Relaxed structures: Y2RhZn

Biaxial strain was applied to Y2RhZn in the (001) plane. Positive strain is tensile. The atoms and the rest of the lattice relaxed, so that the only stress is the imposed one.

Y2RhZn (P4/mmm), -3% biaxial strain in the (001) plane, relaxed in PBE (VASP):
{"group": "P4/mmm", "cell": {"a": 3.401, "c": 7.266}, "sites": [["Rh", "1a", 0, 0, 0], ["Y", "2h", 0.5, 0.5, 0.2376], ["Zn", "1b", 0, 0, 0.5]]}

Y2RhZn (P4/mmm), -1.5% biaxial strain in the (001) plane, relaxed in PBE (VASP):
{"group": "P4/mmm", "cell": {"a": 3.453, "c": 7.133}, "sites": [["Rh", "1a", 0, 0, 0], ["Y", "2h", 0.5, 0.5, 0.2384], ["Zn", "1b", 0, 0, 0.5]]}

Y2RhZn (P4/mmm), +1.5% biaxial strain in the (001) plane, relaxed in PBE (VASP):
{"group": "P4/mmm", "cell": {"a": 3.558, "c": 6.9}, "sites": [["Rh", "1a", 0, 0, 0], ["Y", "2h", 0.5, 0.5, 0.2385], ["Zn", "1b", 0, 0, 0.5]]}

Y2RhZn (P4/mmm), +3% biaxial strain in the (001) plane, relaxed in PBE (VASP) (doubtful):
{"group": "P4/mmm", "cell": {"a": 3.611, "c": 6.802}, "sites": [["Rh", "1a", 0, 0, 0], ["Y", "2h", 0.5, 0.5, 0.2385], ["Zn", "1b", 0, 0, 0.5]]}

Y2RhZn (P4/mmm), +3% biaxial strain in the (001) plane, other dimensions held, relaxed in PBE (VASP):
{"group": "P4/mmm", "cell": {"a": 3.611, "c": 7.003}, "sites": [["Rh", "1a", 0, 0, 0], ["Y", "2h", 0.5, 0.5, 0.2364], ["Zn", "1b", 0, 0, 0.5]]}
